Relaxed structures: LaAlGe

One point defect at a time was put into LaAlGe: Ge-on-Al antisite; Ge vacancy; Al-on-Ge antisite. The perfect cell has 30 atoms. Its lattice was held, and the atoms relaxed.

LaAlGe (I41md), relaxed in PBE (VASP):
{"group": "I4_1md", "cell": {"a": 4.37, "c": 14.858}, "sites": [["Al", "4a", 0, 0, 0.0829], ["Ge", "4a", 0, 0, 0.9162], ["La", "4a", 0, 0, 0.4994]]}

A neutral Ge-on-Al antisite in LaAlGe (I41md), 30-atom cell, relaxed in PBE (VASP):
30
Lattice="-4.3701 -8.7403 0 -8.7403 4.3701 0 2.1851 -6.5552 -7.4288" pbc="T T T"
La -4.38 -13.116 -7.428
La -8.711 -8.734 -7.387
La -4.399 -8.746 -7.387
La 0.01 -8.735 -7.428
Ge -6.557 -11.002 -6.209
Ge -2.185 -10.925 -6.178
Ge -2.201 -6.577 -6.17
Ge -6.554 -6.478 -6.209
Ge -6.539 -2.163 -6.17
Ge -6.555 -8.74 -4.952
Al -2.106 -8.751 -4.943
Al -11.004 -8.729 -4.943
Al -2.204 -4.405 -4.942
Al -6.537 -4.336 -4.942
La -4.393 -10.897 -3.724
La -8.717 -6.584 -3.724
La -4.389 -6.581 -3.721
La -8.74 -2.185 -3.698
La -4.351 -2.16 -3.721
Ge -10.931 -4.368 -2.475
Ge -6.549 -4.371 -2.466
Ge -2.191 -4.369 -2.466
Ge -6.549 -0.002 -2.475
Ge -6.555 -8.74 -2.423
Al -4.359 -8.726 -1.218
Al -8.742 -4.378 -1.247
Al -4.37 -4.37 -1.232
Al -8.738 0.008 -1.247
Al -4.381 -0.014 -1.218
La -6.555 2.185 -0.006

A neutral Ge vacancy in LaAlGe (I41md), 30-atom cell, relaxed in PBE (VASP):
29
Lattice="-4.3701 -8.7403 0 -8.7403 4.3701 0 2.1851 -6.5552 -7.4288" pbc="T T T"
La -4.374 -13.117 -7.395
La -8.737 -8.747 -7.421
La -4.374 -8.734 -7.421
La 0.003 -8.734 -7.395
Ge -6.554 -10.85 -6.159
Ge -2.185 -10.925 -6.179
Ge -6.556 -6.63 -6.159
Ge -2.214 -6.55 -6.234
Ge -6.526 -2.19 -6.234
Al -6.558 -4.382 -4.966
Al -2.182 -4.358 -4.966
Al -10.938 -8.765 -4.929
Al -2.173 -8.716 -4.929
Al -6.555 -8.74 -4.652
La -4.327 -10.933 -3.736
La -8.783 -6.547 -3.736
La -4.336 -6.536 -3.728
La -8.74 -2.185 -3.718
La -4.405 -2.204 -3.728
Ge -6.556 -4.426 -2.476
Ge -2.184 -4.314 -2.476
Ge -10.957 -4.37 -2.428
Ge -6.523 0 -2.428
Al -4.571 -8.74 -1.351
Al -4.169 0 -1.351
Al -8.741 -4.373 -1.228
Al -4.37 -4.37 -1.226
Al -8.739 0.003 -1.228
La -6.555 2.185 -0.006

A neutral Al-on-Ge antisite in LaAlGe (I41md), 30-atom cell, relaxed in PBE (VASP):
30
Lattice="-4.3701 -8.7403 0 -8.7403 4.3701 0 2.1851 -6.5552 -7.4288" pbc="T T T"
La -4.37 -13.11 -7.406
La 0 -8.741 -7.406
La -4.37 -4.37 -7.419
Ge -6.563 -10.923 -6.195
Ge -2.185 -10.925 -6.187
Ge -6.547 -6.557 -6.195
Ge -2.196 -6.558 -6.173
Ge -6.544 -2.182 -6.173
Al -6.555 -8.74 -4.957
Al -10.92 -8.738 -4.939
Al -2.191 -8.742 -4.939
Al -6.545 -4.37 -4.945
Al -2.195 -4.37 -4.945
La -4.362 -10.93 -3.721
La -8.748 -6.55 -3.721
La -4.36 -6.552 -3.708
La -8.74 -2.185 -3.708
La -4.38 -2.188 -3.708
Al -6.555 -8.74 -2.467
Ge -10.922 -4.369 -2.461
Ge -6.554 -4.397 -2.468
Ge -2.186 -4.344 -2.468
Ge -6.558 -0.001 -2.461
Al -4.369 -8.744 -1.223
Al -8.737 -4.382 -1.238
Al -4.37 -4.37 -1.228
Al -8.743 0.012 -1.238
Al -4.371 0.004 -1.223
La -10.92 -2.18 -0.001
La -6.56 -2.19 -0.001
